Relaxed structures: Pt2PdNiSi4

In Pt2PdNiSi4, every Pd atom was replaced by Co or Ir. Each began in the structure of Pt2PdNiSi4, and the atoms and the lattice relaxed within its symmetry.

Pt2CoNiSi4 (Pm), held on the lattice of Pt2PdNiSi4, relaxed in PBEsol:
{"group": "Pm", "cell": {"a": 5.454, "b": 3.495, "c": 5.901, "beta": 90.14}, "sites": [["Co", "1b", 0.4977, 0.5, 0.6947], ["Ni", "1a", 0.5021, 0, 0.3073], ["Pt", "1a", 0.9968, 0, 0.2005], ["Pt", "1b", 0.0004, 0.5, 0.8016], ["Si", "1a", 0.2073, 0, 0.5829], ["Si", "1a", 0.6624, 0, 0.912], ["Si", "1b", 0.3366, 0.5, 0.0781], ["Si", "1b", 0.7966, 0.5, 0.423]]}
